Relaxed structures: Hg2MoO4

A uniaxial stress strained Hg2MoO4 along [001]. Positive strain is tensile. Indices refer to the conventional cell of the ordered crystal (P21/c). The atoms and the rest of the lattice relaxed, so that the only stress is the imposed one.

Hg2MoO4 (P21/c), relaxed in r2SCAN+D3(BJ) (VASP):
{"group": "P2_1/c", "cell": {"a": 5.171, "b": 8.965, "c": 10.836, "beta": 101.19}, "sites": [["Hg", "4e", 0.3436, 0.1203, 0.0602], ["Hg", "4e", 0.4412, 0.7081, 0.0805], ["Mo", "4e", 0.0291, 0.0476, 0.7182], ["O", "4e", 0.103, 0.5442, 0.6402], ["O", "4e", 0.1476, 0.2296, 0.7071], ["O", "4e", 0.2153, 0.5119, 0.914], ["O", "4e", 0.3012, 0.5804, 0.225]]}

Hg2MoO4 (P21/c), relaxed in rev-vdW-DF2 (VASP):
{"group": "P2_1/c", "cell": {"a": 5.187, "b": 9.093, "c": 10.957, "beta": 100.83}, "sites": [["Hg", "4e", 0.3429, 0.1218, 0.0608], ["Hg", "4e", 0.4417, 0.7077, 0.0806], ["Mo", "4e", 0.0293, 0.0464, 0.7185], ["O", "4e", 0.1037, 0.5428, 0.6404], ["O", "4e", 0.1544, 0.2254, 0.7085], ["O", "4e", 0.2154, 0.5137, 0.9126], ["O", "4e", 0.2969, 0.5838, 0.225]]}

Hg2MoO4 (P21/c), +0.8% uniaxial strain along [001], relaxed in r2SCAN+D3(BJ) (VASP):
{"group": "P2_1/c", "cell": {"a": 5.148, "b": 8.95, "c": 10.923, "beta": 101.22}, "sites": [["Hg", "4e", 0.3446, 0.1213, 0.0611], ["Hg", "4e", 0.4412, 0.7087, 0.0805], ["Mo", "4e", 0.0295, 0.047, 0.7187], ["O", "4e", 0.1028, 0.5432, 0.6408], ["O", "4e", 0.1516, 0.2287, 0.7086], ["O", "4e", 0.216, 0.5129, 0.9127], ["O", "4e", 0.3009, 0.5825, 0.2248]]}

Hg2MoO4 (P21/c), +0.8% uniaxial strain along [001], relaxed in rev-vdW-DF2 (VASP):
{"group": "P2_1/c", "cell": {"a": 5.164, "b": 9.076, "c": 11.05, "beta": 100.83}, "sites": [["Hg", "4e", 0.3439, 0.123, 0.0617], ["Hg", "4e", 0.4418, 0.7081, 0.0806], ["Mo", "4e", 0.0296, 0.0458, 0.7192], ["O", "4e", 0.1036, 0.5418, 0.6408], ["O", "4e", 0.1582, 0.2246, 0.7102], ["O", "4e", 0.2162, 0.5148, 0.9111], ["O", "4e", 0.2965, 0.5857, 0.2248]]}

Hg2MoO4 (P21/c), +1.6% uniaxial strain along [001], relaxed in r2SCAN+D3(BJ) (VASP):
{"group": "P2_1/c", "cell": {"a": 5.125, "b": 8.935, "c": 11.009, "beta": 101.22}, "sites": [["Hg", "4e", 0.3456, 0.1224, 0.062], ["Hg", "4e", 0.4413, 0.7091, 0.0805], ["Mo", "4e", 0.0297, 0.0464, 0.7194], ["O", "4e", 0.1028, 0.5424, 0.6411], ["O", "4e", 0.1554, 0.2279, 0.7101], ["O", "4e", 0.2168, 0.5139, 0.9114], ["O", "4e", 0.3004, 0.5844, 0.2247]]}

Hg2MoO4 (P21/c), +1.6% uniaxial strain along [001], relaxed in rev-vdW-DF2 (VASP):
{"group": "P2_1/c", "cell": {"a": 5.141, "b": 9.06, "c": 11.137, "beta": 100.82}, "sites": [["Hg", "4e", 0.3447, 0.1241, 0.0625], ["Hg", "4e", 0.4419, 0.7083, 0.0807], ["Mo", "4e", 0.0297, 0.0453, 0.7199], ["O", "4e", 0.1036, 0.541, 0.6411], ["O", "4e", 0.1616, 0.224, 0.7116], ["O", "4e", 0.217, 0.5159, 0.9097], ["O", "4e", 0.296, 0.5873, 0.2246]]}

Hg2MoO4 (P21/c), +2.4% uniaxial strain along [001], relaxed in r2SCAN+D3(BJ) (VASP):
{"group": "P2_1/c", "cell": {"a": 5.105, "b": 8.918, "c": 11.096, "beta": 101.24}, "sites": [["Hg", "4e", 0.3463, 0.1236, 0.0628], ["Hg", "4e", 0.4412, 0.7097, 0.0805], ["Mo", "4e", 0.0299, 0.0456, 0.72], ["O", "4e", 0.1025, 0.5413, 0.6414], ["O", "4e", 0.1593, 0.2269, 0.7115], ["O", "4e", 0.2178, 0.5149, 0.91], ["O", "4e", 0.2997, 0.5866, 0.2245]]}

Hg2MoO4 (P21/c), +2.4% uniaxial strain along [001], relaxed in rev-vdW-DF2 (VASP):
{"group": "P2_1/c", "cell": {"a": 5.118, "b": 9.057, "c": 11.225, "beta": 100.92}, "sites": [["Hg", "4e", 0.345, 0.1257, 0.0635], ["Hg", "4e", 0.4415, 0.7095, 0.0806], ["Mo", "4e", 0.0301, 0.0438, 0.7202], ["O", "4e", 0.1031, 0.539, 0.6417], ["O", "4e", 0.1667, 0.2216, 0.7129], ["O", "4e", 0.2183, 0.5164, 0.9087], ["O", "4e", 0.2946, 0.5907, 0.2242]]}

Hg2MoO4 (P21/c), +2.4% uniaxial strain along [001], other dimensions held, relaxed in r2SCAN+D3(BJ) (VASP):
{"group": "P2_1/c", "cell": {"a": 5.175, "b": 8.974, "c": 11.096, "beta": 101.49}, "sites": [["Hg", "4e", 0.3421, 0.125, 0.0632], ["Hg", "4e", 0.4418, 0.7115, 0.0792], ["Mo", "4e", 0.031, 0.0408, 0.719], ["O", "4e", 0.0981, 0.5351, 0.6421], ["O", "4e", 0.1632, 0.2199, 0.7119], ["O", "4e", 0.2172, 0.5131, 0.9107], ["O", "4e", 0.2939, 0.5926, 0.2219]]}

Hg2MoO4 (P21/c), +2.4% uniaxial strain along [001], other dimensions held, relaxed in rev-vdW-DF2 (VASP):
{"group": "P2_1/c", "cell": {"a": 5.191, "b": 9.096, "c": 11.225, "beta": 101.1}, "sites": [["Hg", "4e", 0.3407, 0.1271, 0.0638], ["Hg", "4e", 0.4431, 0.7099, 0.0792], ["Mo", "4e", 0.0314, 0.0402, 0.7196], ["O", "4e", 0.0982, 0.5337, 0.642], ["O", "4e", 0.1668, 0.2171, 0.7134], ["O", "4e", 0.2166, 0.5146, 0.9089], ["O", "4e", 0.2918, 0.5938, 0.2218]]}
